Relaxed structures: NbMoSSe3

A uniaxial stress strained NbMoSSe3 along [1-100]. Positive strain is tensile. The atoms and the rest of the lattice relaxed, so that the only stress is the imposed one.

NbMoSSe3 (P3m1), -1% uniaxial strain along [1-100], relaxed in PBE+D3(BJ) (GPAW):
{"group": "Cm", "cell": {"a": 5.678, "b": 3.321, "c": 12.464, "beta": 90.01}, "sites": [["Mo", "2a", 0.1664, 0.5, 0.757], ["Nb", "2a", 0.3334, 0, 0.2478], ["S", "2a", 0.3322, 0, 0.8771], ["Se", "2a", 0.1679, 0.5, 0.1095], ["Se", "2a", 0.168, 0.5, 0.3864], ["Se", "2a", 0.3322, 0, 0.6222]]}

NbMoSSe3 (P3m1), +1% uniaxial strain along [1-100], relaxed in PBE+D3(BJ) (GPAW):
{"group": "Cm", "cell": {"a": 5.792, "b": 3.302, "c": 12.435, "beta": 90.01}, "sites": [["Mo", "2a", 0.333, 0, 0.757], ["Nb", "2a", 0.1667, 0.5, 0.2478], ["S", "2a", 0.1656, 0.5, 0.8768], ["Se", "2a", 0.1656, 0.5, 0.6225], ["Se", "2a", 0.3345, 0, 0.11], ["Se", "2a", 0.3345, 0, 0.3859]]}

NbMoSSe3 (P3m1), +2% uniaxial strain along [1-100], relaxed in PBE+D3(BJ) (GPAW):
{"group": "Cm", "cell": {"a": 5.85, "b": 3.294, "c": 12.417, "beta": 90.02}, "sites": [["Mo", "2a", 0.3328, 0, 0.757], ["Nb", "2a", 0.1667, 0.5, 0.2479], ["S", "2a", 0.1648, 0.5, 0.8766], ["Se", "2a", 0.1647, 0.5, 0.6225], ["Se", "2a", 0.3354, 0, 0.1102], ["Se", "2a", 0.3356, 0, 0.3858]]}

NbMoSSe3 (P3m1), +2% uniaxial strain along [1-100], other dimensions held, relaxed in PBE+D3(BJ) (GPAW):
{"group": "Cm", "cell": {"a": 5.85, "b": 3.311, "c": 12.449, "beta": 90.0}, "sites": [["Mo", "2a", 0.333, 0, 0.2431], ["Nb", "2a", 0.1666, 0.5, 0.752], ["S", "2a", 0.1652, 0.5, 0.1239], ["Se", "2a", 0.1653, 0.5, 0.377], ["Se", "2a", 0.3349, 0, 0.6147], ["Se", "2a", 0.335, 0, 0.8892]]}
